Crystal record: NbRuCoAl (F-43m)

The starting structure is a calculated one from the Open Quantum Materials Database.

VASP relaxed the cell in r2SCAN, with PBE PAW potentials (Al, Co, Nb_sv, Ru_pv), a 450 eV cutoff, Gaussian smearing of 0.1 eV. That geometry also served for G0W0@PBE (VASP). A copy was also relaxed with PBEsol (VASP).

Computing times, on virtual CPUs of a shared Intel Xeon server
Method | k-points | One run
r2SCAN (VASP) | 10×10×10 | not given
r2SCAN (GPAW) | 10×10×10 | 2.8 min on 6 CPUs
PBEsol (VASP) | 10×10×10 | not given
MS-PBEl (VASP) | 10×10×10 | not given
LAK (VASP) | 10×10×10 | not given
HSE06 (VASP) | 8×8×8 | not given
G0W0@PBE (VASP) | 8×8×8 | not given
RPA@PBEsol (VASP) | n/a | not given
PBEsol+DMFT (w2dynamics) | 18×18×18 | not given
One run is the wall time to compute the 4-atom cell from scratch, at fixed geometry with those k-points, plus any analysis of its bands, orbitals and charges, which differs between methods. HSE06 (VASP) takes its exact exchange from every second k-point along each axis. G0W0@PBE (VASP) takes its exchange and screening from every second k-point along each axis. The RPA's time for a cell covers about twenty starts of its program, on the primitive cell and several k-meshes, which count as one run. DMFT's k-points and times are for primitive cells, which can have fewer atoms, and one run covers its bands and all the iterations of its loop.

r2SCAN tends to overstate a metal's moments. The density of states is a broadened average over interpolated bands, and can be 20% or more from the value at the Fermi level itself. Bulk NbRuCoAl was computed with parallel spins. At its relaxed geometry under PBEsol, the lower of two antiparallel starts ends within 15 meV per magnetic atom, so the true order is left open. That test may not hold for r2SCAN, which finds much larger moments.

Cubic, F-43m (No. 216), with a = 6.070 Å
Al 4b (0, 0, 1/2)
Co 4c (1/4, 1/4, 1/4)
Nb 4a (0, 0, 0)
Ru 4d (1/4, 1/4, 3/4)

Property | Method and value
Formation energy (eV/atom) | r2SCAN gives −0.551, PBEsol gives −0.474
Spin moment per atom (μB) | r2SCAN gives 0.25, PBEsol gives 0.24
Volume per atom (Å³) | r2SCAN gives 13.98, PBEsol gives 13.66
Bulk modulus (GPa) | r2SCAN gives 215, PBEsol gives 225
Density of states at E_F (states/eV per atom) | r2SCAN gives 0.36, G0W0@PBE gives 0.52, PBEsol gives 0.56
Shear modulus (GPa) | r2SCAN gives 97, PBEsol gives 84

It has no band gap in r2SCAN, and the states at the Fermi level are mainly Co d, Nb d and Ru d. It has none in HSE06 either. All-electron LDA in the program FLEUR disagrees on the density of states at E_F, giving 0.82 states/eV per atom. Local-orbital LDA in the program SIESTA disagrees on the density of states at E_F, giving 0.80 states/eV per atom. Dynamical mean-field theory (PBEsol+DMFT in w2dynamics; U = 7.3 eV and J = 0.88 eV on Co d; U = 3 eV and J = 0.48 eV on Nb d; U = 4.7 eV and J = 0.62 eV on Ru d) describes the paramagnet at 600 K. Such results depend on U and J. The paramagnet is a metal whose quasiparticles are damped, so its mass enhancement is rough. It has a mass enhancement of 1.9 and no large unscreened d moment.

At 0 K, PBEsol finds no imaginary vibration at the zone centre. The RPA's numerical error is about 5 meV per atom in a crystal with a clear gap and 15 in one without (40 in a magnetic metal), or at times three times that, so it doesn't resolve smaller differences. Its formation energies count from magnetic elements whose own energies can be 0.1 to 0.2 eV per atom off. In RPA@PBEsol (VASP), at the r2SCAN geometry and so with some strain energy, this crystal's formation energy from the elements is −0.458 eV/atom.